Orthorhombic CaCuAl from first principles

The starting structure is a calculated one from the Alexandria database (agm002134456).

How was it computed?
The geometry is from r2SCAN (our DFT code, 500 eV cutoff) under symmetry constraints. Single-point runs followed with the hybrid HSE06 (our DFT code). Values from PBEsol (our DFT code) follow a separate relaxation.

Computing times, on virtual CPUs of a shared Intel Xeon server
Method | k-points | One run
r2SCAN (our DFT code) | 5×7×4 | 2.4 min on 1 CPU
r2SCAN (VASP) | 5×7×4 | not given
PBEsol (our DFT code) | 5×7×4 | 1.8 min on 1 CPU
r2SCAN+D3(BJ)-ATM (our DFT code) | 5×7×4 | 1.9 min on 1 CPU
HSE06 (our DFT code) | 5×7×4 | 1.8 min on 6 CPUs
One run is the wall time to compute the 12-atom cell from scratch, at fixed geometry with those k-points, plus any analysis of its bands, orbitals and charges, which differs between methods.

HSE06 tends to make a metal's bands too wide and its moments too large, so a GGA is often nearer to measurement. The density of states is a broadened average over interpolated bands, and can be 20% or more from the value at the Fermi level itself.

What does the calculation predict?
Formation energy (eV/atom): r2SCAN gives −0.292, PBEsol gives −0.274
Volume per atom (Å³): r2SCAN gives 19.70, PBEsol gives 19.26
Bulk modulus (GPa): PBEsol gives 63
Density of states within 0.4 eV of E_F (states/eV per atom): r2SCAN gives 0.37, HSE06 gives 0.30, PBEsol gives 0.43
Shear modulus (GPa): PBEsol gives 32
Debye temperature from elasticity (K): PBEsol gives 363

It has no band gap in r2SCAN. It has none in HSE06 either.

What is known of its stability?
At 0 K, PBEsol finds no imaginary vibration at the zone centre.

Where are the atoms?
The crystal is orthorhombic (Pnma). Its primitive cell in extended XYZ format, in Å:
12
Lattice="7.0276 0 0 0 4.315 0 0 0 7.7952" pbc="T T T"
Al 4.463 1.079 0.439
Al 2.565 3.236 7.356
Al 6.079 3.236 4.337
Al 0.949 1.079 3.459
Ca 3.715 1.079 5.245
Ca 3.312 3.236 2.55
Ca 6.826 3.236 1.347
Ca 0.201 1.079 6.448
Cu 5.538 1.079 2.876
Cu 1.49 3.236 4.92
Cu 5.004 3.236 6.773
Cu 2.024 1.079 1.022